Relaxed structures: Li2CaBr4

Films of Li2CaBr4 with (110) faces were cut to different thicknesses. Each has the bulk's composition, and bare surfaces. Indices refer to the conventional cell of the ordered crystal (C2/m). The in-plane lattice was held at the bulk's, and all atoms relaxed.

Li2CaBr4 (C2/m), relaxed in r2SCAN+D3(BJ):
{"group": "C2/m", "cell": {"a": 13.555, "b": 4.266, "c": 6.937, "beta": 105.23}, "sites": [["Br", "4i", 0.1244, 0.5, 0.9139], ["Br", "4i", 0.1294, 0, 0.407], ["Ca", "2a", 0, 0, 0], ["Li", "4i", 0.1819, 0.5, 0.6035]]}

The (110) surface of Li2CaBr4 (C2/m), 4.0 Å film, relaxed in HSE06:
7
Lattice="7.0844 0.0715 0 -1.7389 7.0936 0 0 0 16.0607" pbc="T T F"
Br -0.765 6.19 6.688
Br 2.275 3.055 7.414
Li 4.398 4.824 7.939
Ca 0.013 1.353 8.03
Li 0.974 5.046 8.122
Br 3.097 6.815 8.647
Br 6.138 3.681 9.372

The (110) surface of Li2CaBr4 (C2/m), 4.0 Å film, relaxed in PBEsol:
7
Lattice="6.9576 -0.0006 0 -1.7773 6.9009 0 0 0 16.0607" pbc="T T F"
Br -0.846 5.993 6.659
Br 2.239 2.935 7.371
Li 4.258 4.605 7.933
Ca 0 1.312 8.03
Li 0.922 4.92 8.127
Br 2.941 6.59 8.69
Br 6.026 3.533 9.402

The (110) surface of Li2CaBr4 (C2/m), 4.0 Å film, relaxed in r2SCAN:
7
Lattice="7.0522 0.0461 0 -1.7552 6.9724 0 0 0 16.0607" pbc="T T F"
Br -0.803 6.06 6.651
Br 2.283 2.981 7.396
Li 4.346 4.69 7.931
Ca 0.009 1.328 8.03
Li 0.969 4.985 8.129
Br 3.031 6.694 8.665
Br 6.118 3.615 9.409

The (110) surface of Li2CaBr4 (C2/m), 4.0 Å film, relaxed in r2SCAN+D3(BJ):
7
Lattice="6.9567 0.0164 0 -1.7604 6.8716 0 0 0 16.0607" pbc="T T F"
Br -0.849 5.947 6.618
Br 2.267 2.926 7.34
Li 4.261 4.584 7.949
Ca 0.003 1.308 8.03
Li 0.942 4.919 8.111
Br 2.935 6.578 8.721
Br -0.905 3.54 9.442

The (110) surface of Li2CaBr4 (C2/m), 8.1 Å film, relaxed in r2SCAN+D3(BJ):
14
Lattice="6.9567 0.0164 0 -1.7604 6.8716 0 0 0 20.1092" pbc="T T F"
Br -0.894 6.078 6.347
Li 1.214 5.27 7.139
Br 2.181 3.001 7.33
Ca 0.131 1.177 8.122
Br 2.8 6.632 8.603
Li 3.432 4.149 9.16
Br 5.843 3.489 9.426
Br 1.123 0.451 10.683
Li 1.773 6.662 10.949
Br 2.405 4.179 11.506
Ca -0.122 2.746 11.987
Br 4.785 0.939 12.779
Li 3.992 5.541 12.971
Br -0.857 4.716 13.762

The (110) surface of Li2CaBr4 (C2/m), 12.1 Å film, relaxed in HSE06:
21
Lattice="7.0844 0.0715 0 -1.7389 7.0936 0 0 0 24.1578" pbc="T T F"
Br -0.684 6.475 6.266
Li 1.368 5.546 7.047
Br 2.143 3.226 7.347
Ca 0.175 1.268 8.08
Br 3.065 6.795 8.494
Li 3.504 4.287 9.176
Br 5.853 3.435 9.534
Br 1.268 0.542 10.597
Li 1.933 6.963 10.756
Br 2.282 4.495 11.454
Ca 0.027 2.705 12.079
Br 4.856 0.987 12.704
Li 3.466 5.612 13.402
Br 5.87 4.94 13.561
Br 1.284 2.047 14.624
Li 3.634 1.195 14.982
Br 2.334 5.781 15.664
Ca -0.121 4.143 16.078
Br 4.995 2.255 16.811
Li 4.031 7.029 17.111
Br -1.001 6.029 17.892

The (110) surface of Li2CaBr4 (C2/m), 12.1 Å film, relaxed in PBEsol:
21
Lattice="6.9576 -0.0006 0 -1.7773 6.9009 0 0 0 24.1578" pbc="T T F"
Br -0.919 6.142 6.393
Li 1.165 5.293 7.181
Br 2.16 3.047 7.357
Ca 0.134 1.227 8.13
Br 2.813 6.657 8.545
Li 3.484 4.201 9.149
Br 5.839 3.402 9.541
Br 1.098 0.407 10.634
Li 1.729 6.691 10.812
Br 2.304 4.266 11.45
Ca 0 2.625 12.079
Br 4.653 0.983 12.707
Li 3.451 5.459 13.346
Br -1.099 4.843 13.524
Br 1.118 1.847 14.617
Li 3.473 1.048 15.009
Br 2.367 5.493 15.612
Ca -0.135 4.022 16.028
Br 4.797 2.202 16.8
Li 4.015 6.857 16.977
Br -0.859 6.009 17.765

The (110) surface of Li2CaBr4 (C2/m), 12.1 Å film, relaxed in r2SCAN:
21
Lattice="7.0522 0.0461 0 -1.7552 6.9724 0 0 0 24.1578" pbc="T T F"
Br -0.818 6.243 6.326
Li 1.293 5.401 7.072
Br 2.177 3.104 7.345
Ca 0.136 1.241 8.088
Br 2.938 6.728 8.507
Li 3.515 4.233 9.158
Br 5.884 3.451 9.532
Br 1.17 0.449 10.604
Li 1.83 6.804 10.784
Br 2.323 4.351 11.462
Ca 0.017 2.657 12.079
Br 4.764 1.008 12.696
Li 3.502 5.527 13.374
Br -1.136 4.864 13.554
Br 1.203 1.908 14.626
Li 3.572 1.126 15
Br 2.394 5.604 15.65
Ca -0.102 4.072 16.069
Br 4.91 2.255 16.813
Li 4.039 6.93 17.085
Br -0.902 6.043 17.832

The (110) surface of Li2CaBr4 (C2/m), 12.1 Å film, relaxed in r2SCAN+D3(BJ):
21
Lattice="6.9567 0.0164 0 -1.7604 6.8716 0 0 0 24.1578" pbc="T T F"
Br -0.912 6.058 6.362
Li 1.211 5.264 7.118
Br 2.202 3.01 7.338
Ca 0.122 1.211 8.093
Br 2.799 6.647 8.535
Li 3.49 4.184 9.149
Br 5.851 3.43 9.526
Br 1.09 0.382 10.615
Li 1.73 6.653 10.812
Br 2.343 4.236 11.465
Ca 0.006 2.615 12.079
Br 4.626 1.011 12.693
Li 3.478 5.466 13.346
Br -1.078 4.849 13.542
Br 1.118 1.817 14.632
Li 3.479 1.063 15.009
Br 2.409 5.472 15.623
Ca -0.11 4.019 16.065
Br 4.767 2.237 16.82
Li 3.997 6.855 17.04
Br -0.837 6.045 17.796

The (110) surface of Li2CaBr4 (C2/m), 16.2 Å film, relaxed in HSE06:
28
Lattice="7.0844 0.0715 0 -1.7389 7.0936 0 0 0 28.2063" pbc="T T F"
Br -0.688 6.476 6.24
Li 1.364 5.542 7.018
Br 2.147 3.225 7.325
Ca 0.174 1.269 8.056
Br 3.058 6.8 8.462
Li 3.508 4.295 9.149
Br 5.867 3.463 9.49
Br 1.259 0.545 10.575
Li 1.92 6.951 10.72
Br 2.317 4.501 11.445
Ca 0.031 2.744 12.04
Br 4.871 0.999 12.629
Li 3.549 5.649 13.372
Br 5.901 4.876 13.652
Br 1.251 1.958 14.555
Li 3.602 1.185 14.834
Br 2.28 5.835 15.577
Ca 0.036 4.019 16.166
Br 4.834 2.333 16.761
Li 3.492 6.977 17.486
Br -1.192 6.218 17.631
Br 1.284 3.372 18.716
Li 3.643 2.54 19.057
Br 2.355 7.128 19.744
Ca -0.107 5.494 20.15
Br 5.004 3.609 20.881
Li 5.788 1.292 21.189
Br 0.754 0.287 21.967

The (110) surface of Li2CaBr4 (C2/m), 16.2 Å film, relaxed in PBEsol:
28
Lattice="6.9576 -0.0006 0 -1.7773 6.9009 0 0 0 28.2063" pbc="T T F"
Br -0.897 6.16 6.386
Li 1.19 5.298 7.152
Br 2.173 3.049 7.363
Ca 0.151 1.228 8.139
Br 2.825 6.662 8.531
Li 3.49 4.21 9.153
Br 5.855 3.426 9.518
Br 1.095 0.418 10.654
Li 1.723 6.69 10.787
Br 2.334 4.29 11.465
Ca 0.006 2.68 12.064
Br 4.67 1.005 12.644
Li 3.518 5.51 13.348
Br -1.089 4.78 13.645
Br 1.088 1.782 14.561
Li 3.439 1.051 14.858
Br 2.287 5.557 15.563
Ca -0.006 3.882 16.143
Br 4.623 2.272 16.741
Li 3.457 6.773 17.42
Br -1.095 6.144 17.552
Br 1.102 3.136 18.689
Li 3.467 2.352 19.053
Br 2.355 6.8 19.675
Ca -0.151 5.334 20.067
Br 4.784 3.512 20.843
Li 5.767 1.264 21.055
Br 0.896 0.402 21.82

The (110) surface of Li2CaBr4 (C2/m), 16.2 Å film, relaxed in r2SCAN:
28
Lattice="7.0522 0.0461 0 -1.7552 6.9724 0 0 0 28.2063" pbc="T T F"
Br -0.807 6.25 6.307
Li 1.301 5.397 7.051
Br 2.191 3.103 7.336
Ca 0.146 1.242 8.076
Br 2.94 6.733 8.485
Li 3.524 4.242 9.146
Br 5.902 3.477 9.493
Br 1.161 0.453 10.6
Li 1.818 6.795 10.752
Br 2.352 4.362 11.46
Ca 0.019 2.699 12.048
Br 4.771 1.027 12.626
Li 3.567 5.571 13.356
Br -1.119 4.808 13.642
Br 1.163 1.833 14.564
Li 3.529 1.116 14.85
Br 2.325 5.66 15.58
Ca 0.025 3.942 16.158
Br 4.744 2.325 16.746
Li 3.522 6.865 17.455
Br -1.118 6.189 17.606
Br 1.193 3.21 18.713
Li 3.571 2.445 19.061
Br 2.4 6.927 19.722
Ca -0.102 5.4 20.131
Br 4.905 3.585 20.87
Li 5.794 1.29 21.155
Br 0.85 0.391 21.9

The (110) surface of Li2CaBr4 (C2/m), 16.2 Å film, relaxed in r2SCAN+D3(BJ):
28
Lattice="6.9567 0.0164 0 -1.7604 6.8716 0 0 0 28.2063" pbc="T T F"
Br -0.903 6.063 6.349
Li 1.216 5.254 7.105
Br 2.21 3.003 7.343
Ca 0.129 1.202 8.094
Br 2.799 6.645 8.522
Li 3.494 4.186 9.15
Br 5.865 3.448 9.499
Br 1.078 0.378 10.628
Li 1.718 6.639 10.791
Br 2.368 4.246 11.477
Ca 0.007 2.654 12.058
Br 4.632 1.026 12.631
Li 3.535 5.508 13.343
Br -1.068 4.793 13.632
Br 1.083 1.745 14.574
Li 3.437 1.047 14.863
Br 2.34 5.528 15.575
Ca 0.008 3.885 16.148
Br 4.604 2.309 16.729
Li 3.493 6.787 17.416
Br -1.063 6.16 17.579
Br 1.107 3.107 18.707
Li 3.478 2.368 19.056
Br 2.412 6.782 19.684
Ca -0.114 5.336 20.112
Br 4.762 3.552 20.864
Li 5.756 1.301 21.102
Br 0.918 0.475 21.857
